Relaxed structures: SnSb4Se7

In SnSb4Se7, one Se atom in 28 (site 4 of 4) was replaced by P, As or Br. All runs used one cell of 48 atoms, in which the atoms and the lattice relaxed.

SnSb4Se7 (P-3m1), relaxed in rVV10 (our DFT code):
{"group": "P-3m1", "cell": {"a": 4.157, "c": 22.574}, "sites": [["Sb", "2d", "1/3", "2/3", 0.5839], ["Sb", "2d", "1/3", "2/3", 0.8341], ["Se", "1b", 0, 0, 0.5], ["Se", "2c", 0, 0, 0.2341], ["Se", "2d", "1/3", "2/3", 0.0808], ["Se", "2d", "1/3", "2/3", 0.3471], ["Sn", "1a", 0, 0, 0]]}

SnSb4Se7 (P-3m1), relaxed in optPBE-vdW (VASP):
{"group": "P-3m1", "cell": {"a": 4.135, "c": 23.027}, "sites": [["Sb", "2d", "1/3", "2/3", 0.1625], ["Sb", "2d", "1/3", "2/3", 0.418], ["Se", "1b", 0, 0, 0.5], ["Se", "2c", 0, 0, 0.2293], ["Se", "2d", "1/3", "2/3", 0.6496], ["Se", "2d", "1/3", "2/3", 0.9206], ["Sn", "1a", 0, 0, 0]]}

P substituting for Se (site 4 of 4) in SnSb4Se7 (P-3m1), 1 in 28, relaxed in r2SCAN+rVV10 (our DFT code):
{"group": "P3m1", "cell": {"a": 8.098, "c": 22.571}, "sites": [["P", "1a", 0, 0, 0.9222], ["Sb", "1a", 0, 0, 0.1633], ["Sb", "1a", 0, 0, 0.4181], ["Sb", "1c", "2/3", "1/3", 0.5833], ["Sb", "1c", "2/3", "1/3", 0.8382], ["Sb", "3d", 0.0002, 0.5001, 0.4178], ["Sb", "3d", 0.1628, 0.3257, 0.8415], ["Sb", "3d", 0.1667, 0.3333, 0.5829], ["Sb", "3d", 0.5012, 0.0023, 0.1589], ["Se", "1a", 0, 0, 0.651], ["Se", "1b", "1/3", "2/3", 0.2267], ["Se", "1b", "1/3", "2/3", 0.5004], ["Se", "1b", "1/3", "2/3", 0.7742], ["Se", "1c", "2/3", "1/3", 0.0772], ["Se", "1c", "2/3", "1/3", 0.3496], ["Se", "3d", 0.0001, 0.5, 0.6513], ["Se", "3d", 0.166, 0.332, 0.0775], ["Se", "3d", 0.1668, 0.3336, 0.3497], ["Se", "3d", 0.3301, 0.1651, 0.7723], ["Se", "3d", 0.3332, 0.1666, 0.5005], ["Se", "3d", 0.3346, 0.1673, 0.2284], ["Se", "3d", 0.5007, 0.0013, 0.922], ["Sn", "1b", "1/3", "2/3", 0.0023], ["Sn", "3d", 0.3202, 0.1601, 0.9949]]}

P substituting for Se (site 4 of 4) in SnSb4Se7 (P-3m1), 1 in 28, relaxed in rVV10 (our DFT code):
{"group": "P3m1", "cell": {"a": 8.297, "c": 22.426}, "sites": [["P", "1a", 0, 0, 0.9198], ["Sb", "1a", 0, 0, 0.1674], ["Sb", "1a", 0, 0, 0.416], ["Sb", "1c", "2/3", "1/3", 0.5854], ["Sb", "1c", "2/3", "1/3", 0.8342], ["Sb", "3d", 0.0003, 0.5001, 0.4157], ["Sb", "3d", 0.1627, 0.3255, 0.8373], ["Sb", "3d", 0.1667, 0.3334, 0.585], ["Sb", "3d", 0.5012, 0.0024, 0.163], ["Se", "1a", 0, 0, 0.6544], ["Se", "1b", "1/3", "2/3", 0.2324], ["Se", "1b", "1/3", "2/3", 0.5005], ["Se", "1b", "1/3", "2/3", 0.7684], ["Se", "1c", "2/3", "1/3", 0.0797], ["Se", "1c", "2/3", "1/3", 0.3461], ["Se", "3d", 0.0006, 0.5003, 0.6549], ["Se", "3d", 0.1661, 0.3322, 0.0799], ["Se", "3d", 0.1669, 0.3337, 0.3462], ["Se", "3d", 0.3308, 0.1654, 0.7666], ["Se", "3d", 0.3334, 0.1667, 0.5005], ["Se", "3d", 0.3345, 0.1672, 0.2341], ["Se", "3d", 0.5005, 0.0011, 0.9198], ["Sn", "1b", "1/3", "2/3", 0.0022], ["Sn", "3d", 0.3197, 0.1599, 0.9947]]}

P substituting for Se (site 4 of 4) in SnSb4Se7 (P-3m1), 1 in 28, relaxed in optPBE-vdW (VASP):
{"group": "P3m1", "cell": {"a": 8.253, "c": 22.842}, "sites": [["P", "1a", 0, 0, 0.9213], ["Sb", "1a", 0, 0, 0.1642], ["Sb", "1a", 0, 0, 0.4178], ["Sb", "1c", "2/3", "1/3", 0.5835], ["Sb", "1c", "2/3", "1/3", 0.8375], ["Sb", "3d", 0.0002, 0.5001, 0.4176], ["Sb", "3d", 0.1627, 0.3254, 0.8405], ["Sb", "3d", 0.1667, 0.3333, 0.5832], ["Sb", "3d", 0.5012, 0.0024, 0.1598], ["Se", "1a", 0, 0, 0.6513], ["Se", "1b", "1/3", "2/3", 0.2277], ["Se", "1b", "1/3", "2/3", 0.5005], ["Se", "1b", "1/3", "2/3", 0.7731], ["Se", "1c", "2/3", "1/3", 0.0782], ["Se", "1c", "2/3", "1/3", 0.3493], ["Se", "3d", 0.0002, 0.5001, 0.6517], ["Se", "3d", 0.1661, 0.3321, 0.0784], ["Se", "3d", 0.1668, 0.3336, 0.3494], ["Se", "3d", 0.3303, 0.1652, 0.7711], ["Se", "3d", 0.3333, 0.1667, 0.5005], ["Se", "3d", 0.3347, 0.1673, 0.2295], ["Se", "3d", 0.5006, 0.0013, 0.9211], ["Sn", "1b", "1/3", "2/3", 0.0024], ["Sn", "3d", 0.3197, 0.1599, 0.9947]]}

As substituting for Se (site 4 of 4) in SnSb4Se7 (P-3m1), 1 in 28, relaxed in r2SCAN+rVV10 (our DFT code):
{"group": "P3m1", "cell": {"a": 8.106, "c": 22.6}, "sites": [["As", "1a", 0, 0, 0.9218], ["Sb", "1a", 0, 0, 0.1631], ["Sb", "1a", 0, 0, 0.4182], ["Sb", "1c", "2/3", "1/3", 0.583], ["Sb", "1c", "2/3", "1/3", 0.8382], ["Sb", "3d", 0.0002, 0.5001, 0.4178], ["Sb", "3d", 0.164, 0.328, 0.84], ["Sb", "3d", 0.1667, 0.3333, 0.5827], ["Sb", "3d", 0.5006, 0.0012, 0.1599], ["Se", "1a", 0, 0, 0.6506], ["Se", "1b", "1/3", "2/3", 0.2275], ["Se", "1b", "1/3", "2/3", 0.5003], ["Se", "1b", "1/3", "2/3", 0.7717], ["Se", "1c", "2/3", "1/3", 0.0784], ["Se", "1c", "2/3", "1/3", 0.3498], ["Se", "3d", 0, 0.5, 0.6509], ["Se", "3d", 0.1663, 0.3326, 0.0781], ["Se", "3d", 0.1668, 0.3335, 0.35], ["Se", "3d", 0.3314, 0.1657, 0.7717], ["Se", "3d", 0.3332, 0.1666, 0.5004], ["Se", "3d", 0.3342, 0.1671, 0.2287], ["Se", "3d", 0.5006, 0.0011, 0.9219], ["Sn", "1b", "1/3", "2/3", 0.0018], ["Sn", "3d", 0.3261, 0.1631, 0.9965]]}

As substituting for Se (site 4 of 4) in SnSb4Se7 (P-3m1), 1 in 28, relaxed in rVV10 (our DFT code):
{"group": "P3m1", "cell": {"a": 8.307, "c": 22.454}, "sites": [["As", "1a", 0, 0, 0.9193], ["Sb", "1a", 0, 0, 0.1672], ["Sb", "1a", 0, 0, 0.4161], ["Sb", "1c", "2/3", "1/3", 0.5851], ["Sb", "1c", "2/3", "1/3", 0.8341], ["Sb", "3d", 0.0002, 0.5001, 0.4158], ["Sb", "3d", 0.1639, 0.3278, 0.8358], ["Sb", "3d", 0.1667, 0.3334, 0.5847], ["Sb", "3d", 0.5005, 0.0011, 0.164], ["Se", "1a", 0, 0, 0.654], ["Se", "1b", "1/3", "2/3", 0.2333], ["Se", "1b", "1/3", "2/3", 0.5003], ["Se", "1b", "1/3", "2/3", 0.7658], ["Se", "1c", "2/3", "1/3", 0.0808], ["Se", "1c", "2/3", "1/3", 0.3463], ["Se", "3d", 0.0006, 0.5003, 0.6544], ["Se", "3d", 0.1664, 0.3328, 0.0805], ["Se", "3d", 0.1668, 0.3336, 0.3465], ["Se", "3d", 0.332, 0.166, 0.7659], ["Se", "3d", 0.3334, 0.1667, 0.5004], ["Se", "3d", 0.3341, 0.1671, 0.2344], ["Se", "3d", 0.5004, 0.0009, 0.9197], ["Sn", "1b", "1/3", "2/3", 0.0015], ["Sn", "3d", 0.3263, 0.1632, 0.9967]]}

As substituting for Se (site 4 of 4) in SnSb4Se7 (P-3m1), 1 in 28, relaxed in optPBE-vdW (VASP):
{"group": "P3m1", "cell": {"a": 8.263, "c": 22.866}, "sites": [["As", "1a", 0, 0, 0.9207], ["Sb", "1a", 0, 0, 0.164], ["Sb", "1a", 0, 0, 0.4181], ["Sb", "1c", "2/3", "1/3", 0.5833], ["Sb", "1c", "2/3", "1/3", 0.8374], ["Sb", "3d", 0.0002, 0.5001, 0.4177], ["Sb", "3d", 0.1639, 0.3278, 0.8388], ["Sb", "3d", 0.1667, 0.3333, 0.583], ["Sb", "3d", 0.5005, 0.0011, 0.1607], ["Se", "1a", 0, 0, 0.651], ["Se", "1b", "1/3", "2/3", 0.2287], ["Se", "1b", "1/3", "2/3", 0.5004], ["Se", "1b", "1/3", "2/3", 0.7704], ["Se", "1c", "2/3", "1/3", 0.0793], ["Se", "1c", "2/3", "1/3", 0.3496], ["Se", "3d", 0.0002, 0.5001, 0.6514], ["Se", "3d", 0.1664, 0.3328, 0.0789], ["Se", "3d", 0.1668, 0.3335, 0.3497], ["Se", "3d", 0.3316, 0.1658, 0.7704], ["Se", "3d", 0.3333, 0.1667, 0.5005], ["Se", "3d", 0.3343, 0.1672, 0.2298], ["Se", "3d", 0.5005, 0.0011, 0.9209], ["Sn", "1b", "1/3", "2/3", 0.0017], ["Sn", "3d", 0.3262, 0.1631, 0.9965]]}

Br substituting for Se (site 4 of 4) in SnSb4Se7 (P-3m1), 1 in 28, relaxed in r2SCAN+rVV10 (our DFT code):
{"group": "P3m1", "cell": {"a": 8.149, "c": 22.823}, "sites": [["Br", "1a", 0, 0, 0.9199], ["Sb", "1a", 0, 0, 0.1584], ["Sb", "1a", 0, 0, 0.4181], ["Sb", "1c", "2/3", "1/3", 0.5799], ["Sb", "1c", "2/3", "1/3", 0.8368], ["Sb", "3d", 0.0014, 0.5007, 0.1662], ["Sb", "3d", 0.1669, 0.3337, 0.581], ["Sb", "3d", 0.1708, 0.3415, 0.8344], ["Sb", "3d", 0.5003, 0.0006, 0.419], ["Se", "1a", 0, 0, 0.6477], ["Se", "1b", "1/3", "2/3", 0.2311], ["Se", "1b", "1/3", "2/3", 0.4999], ["Se", "1b", "1/3", "2/3", 0.7683], ["Se", "1c", "2/3", "1/3", 0.0795], ["Se", "1c", "2/3", "1/3", 0.3523], ["Se", "3d", 0.0006, 0.5003, 0.6473], ["Se", "3d", 0.0015, 0.5008, 0.9204], ["Se", "3d", 0.1661, 0.3321, 0.0795], ["Se", "3d", 0.1664, 0.3327, 0.3521], ["Se", "3d", 0.3341, 0.1671, 0.2287], ["Se", "3d", 0.3342, 0.1671, 0.4997], ["Se", "3d", 0.3361, 0.168, 0.7706], ["Sn", "1b", "1/3", "2/3", 0.9928], ["Sn", "3d", 0.3416, 0.1708, 0.0063]]}

Br substituting for Se (site 4 of 4) in SnSb4Se7 (P-3m1), 1 in 28, relaxed in rVV10 (our DFT code):
{"group": "P3m1", "cell": {"a": 8.343, "c": 22.679}, "sites": [["Br", "1a", 0, 0, 0.9184], ["Sb", "1a", 0, 0, 0.1634], ["Sb", "1a", 0, 0, 0.4162], ["Sb", "1c", "2/3", "1/3", 0.5822], ["Sb", "1c", "2/3", "1/3", 0.8343], ["Sb", "3d", 0.0024, 0.5012, 0.1692], ["Sb", "3d", 0.1667, 0.3334, 0.5831], ["Sb", "3d", 0.1706, 0.3413, 0.8307], ["Sb", "3d", 0.5002, 0.0004, 0.4167], ["Se", "1a", 0, 0, 0.6512], ["Se", "1b", "1/3", "2/3", 0.236], ["Se", "1b", "1/3", "2/3", 0.4998], ["Se", "1b", "1/3", "2/3", 0.763], ["Se", "1c", "2/3", "1/3", 0.081], ["Se", "1c", "2/3", "1/3", 0.3486], ["Se", "3d", 0, 0.5, 0.6509], ["Se", "3d", 0.0007, 0.5003, 0.9188], ["Se", "3d", 0.1664, 0.3328, 0.081], ["Se", "3d", 0.1664, 0.3329, 0.3485], ["Se", "3d", 0.3335, 0.1667, 0.2337], ["Se", "3d", 0.3338, 0.1669, 0.4998], ["Se", "3d", 0.3349, 0.1674, 0.7657], ["Sn", "1b", "1/3", "2/3", 0.9955], ["Sn", "3d", 0.3426, 0.1713, 0.0054]]}

Br substituting for Se (site 4 of 4) in SnSb4Se7 (P-3m1), 1 in 28, relaxed in optPBE-vdW (VASP):
{"group": "P3m1", "cell": {"a": 8.303, "c": 23.144}, "sites": [["Br", "1a", 0, 0, 0.9198], ["Sb", "1a", 0, 0, 0.159], ["Sb", "1a", 0, 0, 0.4183], ["Sb", "1c", "2/3", "1/3", 0.5803], ["Sb", "1c", "2/3", "1/3", 0.8362], ["Sb", "3d", 0.0017, 0.5009, 0.1664], ["Sb", "3d", 0.1668, 0.3336, 0.5811], ["Sb", "3d", 0.1709, 0.3419, 0.8341], ["Sb", "3d", 0.5002, 0.0005, 0.4188], ["Se", "1a", 0, 0, 0.6477], ["Se", "1b", "1/3", "2/3", 0.2316], ["Se", "1b", "1/3", "2/3", 0.4998], ["Se", "1b", "1/3", "2/3", 0.7678], ["Se", "1c", "2/3", "1/3", 0.08], ["Se", "1c", "2/3", "1/3", 0.3521], ["Se", "3d", 0.0003, 0.5001, 0.6475], ["Se", "3d", 0.0015, 0.5007, 0.9198], ["Se", "3d", 0.166, 0.332, 0.0798], ["Se", "3d", 0.1665, 0.3329, 0.352], ["Se", "3d", 0.3338, 0.1669, 0.2291], ["Se", "3d", 0.3339, 0.167, 0.4998], ["Se", "3d", 0.3355, 0.1677, 0.7702], ["Sn", "1b", "1/3", "2/3", 0.9928], ["Sn", "3d", 0.3421, 0.171, 0.0063]]}
